Computed properties of ScNiAl4 (P21/m)

The starting structure is a calculated one from the Alexandria database (agm002134196).

r2SCAN: meta-GGA DFT (our DFT code), gave the structure
HSE06: hybrid DFT (our DFT code), at the r2SCAN geometry
PBEsol: plane-wave DFT (our DFT code), relaxed for itself
MACE-MPA-0: machine-learned potential, relaxed for itself

Computing times, on virtual CPUs of a shared AMD EPYC server
Method | k-points | One run
r2SCAN (our DFT code) | 9×5×5 | 78 s on 1 CPU
r2SCAN (VASP) | 9×5×5 | not given
PBEsol (our DFT code) | 9×5×5 | 50 s on 1 CPU
r2SCAN+rVV10 (our DFT code) | 9×5×5 | 59 s on 1 CPU
HSE06 (our DFT code) | 9×5×5 | 2.6 min on 6 CPUs
MACE-MPA-0 | n/a | under 1 s on 1 CPU
One run is the wall time to compute the 12-atom cell from scratch, at fixed geometry with those k-points, plus any analysis of its bands, orbitals and charges, which differs between methods.

To within 0.02 Å, the relaxed crystal has the higher symmetry Cmcm. In a test of crystals so near a higher symmetry, about one in twenty had stopped over 1 meV per atom short of its minimum. The properties listed below are for a state with no moment on Ni. HSE06 tends to make a metal's bands too wide and its moments too large, so a GGA is often nearer to measurement. The density of states is a broadened average over interpolated bands, and can be 20% or more from the value at the Fermi level itself.

The crystal is monoclinic (P21/m). Its primitive cell in POSCAR format:
ScNiAl4
1.0
3.9559 -0.0008 0
0 0 6.526
1.9794 -7.4405 0
Al Sc Ni
8 2 2
Direct
0 0.5 0
0 0 0
0.5732 0.75 0.8541
0.4268 0.25 0.1459
0.1863 0.551 0.6274
0.8137 0.449 0.3726
0.8137 0.051 0.3726
0.1863 0.949 0.6274
0.3782 0.75 0.2435
0.6218 0.25 0.7565
0.7278 0.75 0.5447
0.2722 0.25 0.4553

Property | Method and value
Formation energy (eV/atom) | r2SCAN gives −0.540, PBEsol gives −0.517, MACE-MPA-0 gives −0.502
Volume per atom (Å³) | r2SCAN gives 16.01, PBEsol gives 15.91, MACE-MPA-0 gives 16.26
Bulk modulus (GPa) | PBEsol gives 104, MACE-MPA-0 gives 99
Density of states within 0.4 eV of E_F (states/eV per atom) | r2SCAN gives 0.30, HSE06 gives 0.25, PBEsol gives 0.33
Shear modulus (GPa) | PBEsol gives 60, MACE-MPA-0 gives 53
Debye temperature from elasticity (K) | PBEsol gives 533, MACE-MPA-0 gives 501
Highest phonon at Γ (cm⁻¹) | PBEsol gives 417, MACE-MPA-0 gives 397

It has no band gap in r2SCAN. It has none in HSE06 either.

At 0 K, PBEsol finds no imaginary vibration at the zone centre.